Relaxed structures: BaSi2

In BaSi2, one Si atom in 16 (site 2 of 3) was replaced by Ti, V or Re. All runs used one cell of 24 atoms, in which the atoms and the lattice relaxed.

Ti substituting for Si (site 2 of 3) in BaSi2 (Pnma), 1 in 16, spin-polarized, relaxed in r2SCAN:
24
Lattice="0 -6.8417 0 -8.9805 0 0.2833 0.3652 0 -11.5482" pbc="T T T"
Si -5.865 -1.71 -11.055
Ba -5.22 -5.131 -10.43
Ti 0.069 -5.131 -9.677
Si -2.27 -6.316 -9.587
Si -2.27 -3.946 -9.587
Ba 0.133 -1.71 -9.549
Ba -4.428 -1.71 -7.967
Si -7.233 -6.348 -7.468
Si -7.233 -3.914 -7.468
Si -5.258 -5.131 -6.838
Ba -1.523 -5.131 -6.569
Si -1.691 -1.71 -6.03
Si -7.195 -5.131 -5.4
Si -3.685 -1.71 -4.672
Ba -7.504 -1.71 -4.567
Si -1.724 -2.892 -3.944
Si -1.724 -0.529 -3.944
Ba -4.316 -5.131 -3.426
Ba -8.761 -5.131 -1.924
Si -6.172 -2.901 -1.575
Si -6.172 -0.52 -1.575
Si -8.16 -1.71 -0.935
Ba -3.002 -1.71 -0.931
Si -2.178 -5.131 -0.06

Ti substituting for Si (site 2 of 3) in BaSi2 (Pnma), 1 in 16, spin-polarized, relaxed in PBEsol:
24
Lattice="0 -6.733 0 -8.7647 0 0.2262 0.293 0 -11.2279" pbc="T T T"
Si -5.797 -1.683 -10.728
Ba -5.225 -5.05 -10.141
Ti -0.037 -5.05 -9.438
Si -2.317 -6.242 -9.332
Si -2.317 -3.858 -9.332
Ba 0.039 -1.683 -9.23
Ba -4.423 -1.683 -7.712
Si -7.133 -6.275 -7.325
Si -7.133 -3.825 -7.325
Si -5.124 -5.05 -6.707
Ba -1.491 -5.05 -6.386
Si -1.637 -1.683 -5.934
Si -7.059 -5.05 -5.244
Ba -7.303 -1.683 -4.501
Si -3.617 -1.683 -4.507
Si -1.628 -2.867 -3.833
Si -1.628 -0.5 -3.833
Ba -4.191 -5.05 -3.371
Ba -8.506 -5.05 -1.958
Si -6.009 -2.873 -1.579
Si -6.009 -0.493 -1.579
Si -8.026 -1.683 -0.978
Ba -2.915 -1.683 -0.912
Si -2.173 -5.05 -0.136

V substituting for Si (site 2 of 3) in BaSi2 (Pnma), 1 in 16, spin-polarized, relaxed in r2SCAN:
24
Lattice="0 -6.8345 0 -8.9321 0 0.277 0.3568 0 -11.5675" pbc="T T T"
Si -5.832 -1.709 -11.071
Ba -5.257 -5.126 -10.406
V 0.057 -5.126 -9.66
Si -2.27 -6.299 -9.598
Si -2.27 -3.953 -9.598
Ba 0.081 -1.709 -9.545
Ba -4.422 -1.709 -7.974
Si -7.223 -6.326 -7.509
Si -7.223 -3.926 -7.509
Si -5.23 -5.126 -6.882
Ba -1.488 -5.126 -6.586
Si -1.685 -1.709 -6.044
Si -7.163 -5.126 -5.427
Si -3.673 -1.709 -4.681
Ba -7.457 -1.709 -4.573
Si -1.713 -2.891 -3.96
Si -1.713 -0.526 -3.96
Ba -4.312 -5.126 -3.478
Ba -8.694 -5.126 -1.968
Si -6.129 -2.9 -1.574
Si -6.129 -0.518 -1.574
Si -8.116 -1.709 -0.93
Ba -2.97 -1.709 -0.947
Si -2.075 -5.126 -0.032

V substituting for Si (site 2 of 3) in BaSi2 (Pnma), 1 in 16, spin-polarized, relaxed in PBEsol:
24
Lattice="0 -6.7254 0 -8.7446 0 0.2399 0.3117 0 -11.2333" pbc="T T T"
Si -5.769 -1.681 -10.734
Ba -5.211 -5.044 -10.13
V -0.013 -5.044 -9.37
Si -2.305 -6.225 -9.315
Si -2.305 -3.863 -9.315
Ba 0.009 -1.681 -9.27
Ba -4.404 -1.681 -7.712
Si -7.119 -6.25 -7.33
Si -7.119 -3.838 -7.33
Si -5.1 -5.044 -6.703
Ba -1.48 -5.044 -6.391
Si -1.619 -1.681 -5.936
Si -7.036 -5.044 -5.239
Ba -7.271 -1.681 -4.497
Si -3.595 -1.681 -4.508
Si -1.605 -2.865 -3.835
Si -1.605 -0.498 -3.835
Ba -4.173 -5.044 -3.388
Ba -8.479 -5.044 -1.926
Si -5.986 -2.872 -1.579
Si -5.986 -0.49 -1.579
Si -8.005 -1.681 -0.99
Ba -2.909 -1.681 -0.918
Si -2.109 -5.044 -0.088

Re substituting for Si (site 2 of 3) in BaSi2 (Pnma), 1 in 16, spin-polarized, relaxed in r2SCAN:
24
Lattice="0 -6.8077 0 -8.8563 0 0.3059 0.3954 0 -11.6337" pbc="T T T"
Si -1.451 -5.106 -11.554
Si -5.696 -1.702 -11.149
Ba -5.297 -5.106 -10.405
Si -2.212 -6.275 -9.662
Si -2.212 -3.936 -9.662
Ba 0.152 -1.702 -9.669
Re 0.053 -5.106 -9.42
Ba -4.399 -1.702 -7.991
Si -7.197 -6.32 -7.546
Si -7.197 -3.891 -7.546
Si -5.174 -5.106 -6.913
Ba -1.549 -5.106 -6.63
Si -1.665 -1.702 -6.066
Si -7.098 -5.106 -5.469
Si -3.643 -1.702 -4.693
Ba -7.366 -1.702 -4.622
Si -1.68 -2.883 -3.98
Si -1.68 -0.521 -3.98
Ba -4.263 -5.106 -3.543
Ba -8.587 -5.106 -1.987
Si -6.031 -2.891 -1.587
Si -6.031 -0.512 -1.587
Ba -2.895 -1.702 -0.962
Si -8.016 -1.702 -0.948

Re substituting for Si (site 2 of 3) in BaSi2 (Pnma), 1 in 16, spin-polarized, relaxed in PBEsol:
24
Lattice="0 -6.6986 0 -8.6765 0 0.2836 0.3714 0 -11.2487" pbc="T T T"
Si -5.611 -1.675 -10.746
Ba -5.25 -5.024 -10.054
Si -2.255 -6.198 -9.323
Si -2.255 -3.85 -9.323
Ba 0.092 -1.675 -9.35
Re 0.002 -5.024 -9.186
Ba -4.382 -1.675 -7.682
Si -7.105 -6.238 -7.318
Si -7.105 -3.809 -7.318
Si -5.047 -5.024 -6.689
Ba -1.498 -5.024 -6.407
Si -1.58 -1.675 -5.94
Si -6.967 -5.024 -5.221
Ba -7.166 -1.675 -4.495
Si -3.542 -1.675 -4.488
Si -1.545 -2.857 -3.836
Si -1.545 -0.493 -3.836
Ba -4.102 -5.024 -3.413
Ba -8.36 -5.024 -1.881
Si -5.886 -2.864 -1.576
Si -5.886 -0.486 -1.576
Si -7.901 -1.675 -0.992
Ba -2.843 -1.675 -0.929
Si -1.926 -5.024 -0.002
